Relaxed structures: Ca3Au4Zn7

One point defect at a time was put into Ca3Au4Zn7: Zn vacancy (next to 4 Au, 4 Ca and 3 Zn); Au vacancy (5-fold site); Zn-on-Au antisite (5-fold site). The perfect cell has 28 atoms. Its lattice was held, and the atoms relaxed.

Ca3Au4Zn7 (P-1), relaxed in r2SCAN:
{"group": "P-1", "cell": {"a": 4.424, "b": 8.198, "c": 8.366, "alpha": 104.13, "beta": 105.33, "gamma": 105.65}, "sites": [["Au", "2i", 0.2827, 0.4066, 0.1591], ["Au", "2i", 0.3646, 0.0258, 0.7037], ["Ca", "1a", 0, 0, 0], ["Ca", "2i", 0.0029, 0.2991, 0.7062], ["Zn", "1h", 0.5, 0.5, 0.5], ["Zn", "2i", 0.1875, 0.6878, 0.6864], ["Zn", "2i", 0.2871, 0.1521, 0.4221], ["Zn", "2i", 0.349, 0.6784, 0.0198]]}

Ca3Au4Zn7 (P-1), relaxed in PBEsol:
{"group": "P-1", "cell": {"a": 4.403, "b": 8.134, "c": 8.289, "alpha": 67.41, "beta": 74.6, "gamma": 74.3}, "sites": [["Au", "2i", 0.1241, 0.5928, 0.1591], ["Au", "2i", 0.3379, 0.0261, 0.298], ["Ca", "1a", 0, 0, 0], ["Ca", "2i", 0.2962, 0.7007, 0.7064], ["Zn", "1g", 0, 0.5, 0.5], ["Zn", "2i", 0.1348, 0.1526, 0.5776], ["Zn", "2i", 0.329, 0.3213, 0.0209], ["Zn", "2i", 0.5, 0.312, 0.6875]]}

A neutral Zn vacancy (next to 4 Au, 4 Ca and 3 Zn) in Ca3Au4Zn7 (P-1), 28-atom cell, relaxed in r2SCAN:
27
Lattice="7.8938 -2.2118 0.0267 2.715 2.2118 7.5979 0 -8.8473 0" pbc="T T T"
Ca 7.86 -6.687 0.045
Zn 2.563 -6.651 0.137
Zn 2.618 -2.201 0.138
Ca 7.896 -2.188 0.177
Au 5.054 -6.65 1.183
Au 5.113 -2.197 1.269
Ca 3.147 -4.432 2.246
Au 1.003 -2.256 2.233
Au 0.986 -6.587 2.265
Ca 3.11 0.013 2.276
Zn 6.249 -8.819 2.367
Zn 6.276 -4.449 2.365
Zn 7.79 -6.623 3.292
Zn 5.26 -6.602 3.781
Zn 5.301 -2.236 3.805
Zn 2.771 -6.633 4.446
Zn 2.729 -2.208 4.392
Zn 4.459 -0.014 5.147
Zn 4.321 -4.408 5.228
Ca 7.486 -4.316 5.302
Ca 7.537 -0.114 5.278
Au 9.581 -6.632 5.372
Au 9.769 -2.212 5.544
Au 5.49 -6.639 6.366
Au 5.512 -2.211 6.396
Zn 7.955 -6.663 7.416
Zn 8.021 -2.187 7.477

A neutral Zn vacancy (next to 4 Au, 4 Ca and 3 Zn) in Ca3Au4Zn7 (P-1), 28-atom cell, relaxed in PBEsol:
27
Lattice="7.8305 -2.2013 0.0109 2.6783 2.2013 7.5293 0 -8.8051 0" pbc="T T T"
Ca 7.797 -6.65 0.04
Zn 2.532 -6.621 0.139
Zn 2.575 -2.19 0.138
Ca 7.825 -2.182 0.16
Au 5.005 -6.616 1.163
Au 5.048 -2.187 1.235
Ca 3.107 -4.41 2.214
Au 0.993 -2.233 2.243
Ca 3.083 0.011 2.244
Zn 6.193 -8.783 2.333
Au 0.978 -6.571 2.267
Zn 6.214 -4.421 2.335
Zn 7.725 -6.594 3.252
Zn 5.212 -6.572 3.735
Zn 5.301 -2.222 3.751
Zn 2.738 -6.604 4.397
Zn 2.734 -2.196 4.355
Zn 4.413 -0.015 5.093
Zn 4.285 -4.388 5.169
Ca 7.42 -4.299 5.249
Ca 7.463 -0.108 5.234
Au 9.497 -6.596 5.298
Au 9.67 -2.204 5.464
Au 5.429 -6.607 6.299
Au 5.446 -2.202 6.329
Zn 7.881 -6.626 7.331
Zn 7.936 -2.179 7.391

A neutral Au vacancy (5-fold site) in Ca3Au4Zn7 (P-1), 28-atom cell, relaxed in r2SCAN:
27
Lattice="7.8938 -2.2118 0.0267 2.715 2.2118 7.5979 0 -8.8473 0" pbc="T T T"
Ca 0.041 -4.482 0.034
Zn 2.617 -6.63 0.172
Zn 2.547 -2.219 0.155
Au 5.133 -6.642 1.212
Au 5.162 -2.196 1.204
Ca 3.175 -0.024 2.234
Au 1.053 -6.661 2.298
Ca 3.133 -4.4 2.305
Au 1.001 -2.192 2.292
Zn 6.32 -8.822 2.352
Zn 6.267 -4.446 2.415
Zn 7.71 -2.209 3.082
Zn 7.848 -6.64 3.231
Zn 5.316 -6.683 3.811
Zn 5.27 -2.173 3.814
Zn 2.772 -6.713 4.419
Zn 2.756 -2.135 4.448
Zn 4.375 -4.434 5.246
Au 9.647 -6.644 5.348
Zn 4.148 0.005 5.262
Ca 7.505 -4.376 5.361
Ca 7.46 -0.037 5.357
Au 5.532 -6.643 6.392
Au 5.522 -2.207 6.381
Zn 8.03 -6.635 7.418
Zn 7.924 -2.206 7.527
Ca 2.767 -6.571 7.578

A neutral Au vacancy (5-fold site) in Ca3Au4Zn7 (P-1), 28-atom cell, relaxed in PBEsol:
27
Lattice="7.8305 -2.2013 0.0109 2.6783 2.2013 7.5293 0 -8.8051 0" pbc="T T T"
Ca 0.045 -8.731 0.002
Ca 0.043 -4.468 0.03
Zn 2.598 -6.596 0.17
Zn 2.531 -2.211 0.159
Au 5.094 -6.608 1.19
Au 5.1 -2.188 1.174
Ca 3.153 -8.823 2.201
Zn 6.263 -8.791 2.314
Au 1.045 -6.622 2.282
Ca 3.113 -4.385 2.274
Au 1 -2.186 2.281
Zn 6.218 -4.413 2.371
Zn 7.692 -2.198 3.092
Zn 7.767 -6.608 3.187
Zn 5.249 -6.649 3.767
Zn 5.232 -2.166 3.758
Zn 2.723 -6.7 4.388
Zn 2.718 -2.112 4.401
Zn 4.322 -4.411 5.198
Zn 4.109 0.001 5.22
Au 9.547 -6.612 5.263
Ca 7.42 -4.366 5.305
Ca 7.376 -0.027 5.303
Au 5.464 -6.613 6.328
Au 5.463 -2.195 6.309
Zn 7.951 -6.6 7.332
Zn 7.869 -2.198 7.422

A neutral Zn-on-Au antisite (5-fold site) in Ca3Au4Zn7 (P-1), 28-atom cell, relaxed in r2SCAN:
28
Lattice="7.8938 -2.2118 0.0267 2.715 2.2118 7.5979 0 -8.8473 0" pbc="T T T"
Ca 0.023 -4.487 0.026
Ca 7.902 -10.996 0.061
Zn 2.555 -2.215 0.147
Zn 2.605 -6.634 0.16
Au 5.135 -6.627 1.21
Au 5.11 -2.222 1.193
Ca 3.164 -8.848 2.24
Au 1.018 -6.636 2.276
Ca 3.166 -4.42 2.253
Au 1.014 -2.206 2.266
Zn 6.278 -8.853 2.398
Zn 6.289 -4.417 2.384
Zn 7.832 -6.632 3.228
Zn 7.839 -2.212 3.255
Zn 5.288 -6.635 3.805
Zn 5.299 -2.214 3.798
Zn 2.766 -6.667 4.447
Zn 2.764 -2.182 4.442
Zn 4.329 -4.42 5.213
Zn 4.284 -0.005 5.219
Zn 9.607 -2.21 5.319
Au 9.607 -6.639 5.374
Ca 7.447 -4.436 5.375
Ca 7.433 0.01 5.382
Au 5.478 -6.634 6.396
Au 5.503 -2.211 6.393
Zn 8.071 -2.217 7.427
Zn 8.002 -6.631 7.458

A neutral Zn-on-Au antisite (5-fold site) in Ca3Au4Zn7 (P-1), 28-atom cell, relaxed in PBEsol:
28
Lattice="7.8305 -2.2013 0.0109 2.6783 2.2013 7.5293 0 -8.8051 0" pbc="T T T"
Ca 7.838 -10.94 0.049
Ca 0.026 -4.47 0.028
Zn 2.532 -2.204 0.148
Zn 2.58 -6.602 0.161
Au 5.086 -6.595 1.187
Au 5.059 -2.211 1.174
Ca 3.137 -8.805 2.213
Ca 3.135 -4.4 2.224
Au 1.014 -6.606 2.272
Zn 6.232 -4.396 2.342
Au 1.009 -2.195 2.261
Zn 6.223 -8.811 2.356
Zn 7.762 -6.6 3.19
Zn 7.768 -2.202 3.218
Zn 5.239 -6.603 3.76
Zn 5.249 -2.202 3.755
Zn 2.738 -6.636 4.401
Zn 2.734 -2.171 4.393
Zn 4.287 -4.398 5.171
Zn 4.245 -0.005 5.169
Au 9.514 -6.607 5.296
Ca 7.374 -4.416 5.318
Zn 9.515 -2.2 5.257
Ca 7.363 0.011 5.323
Au 5.423 -6.604 6.329
Au 5.453 -2.2 6.326
Zn 7.988 -2.205 7.34
Zn 7.923 -6.6 7.371
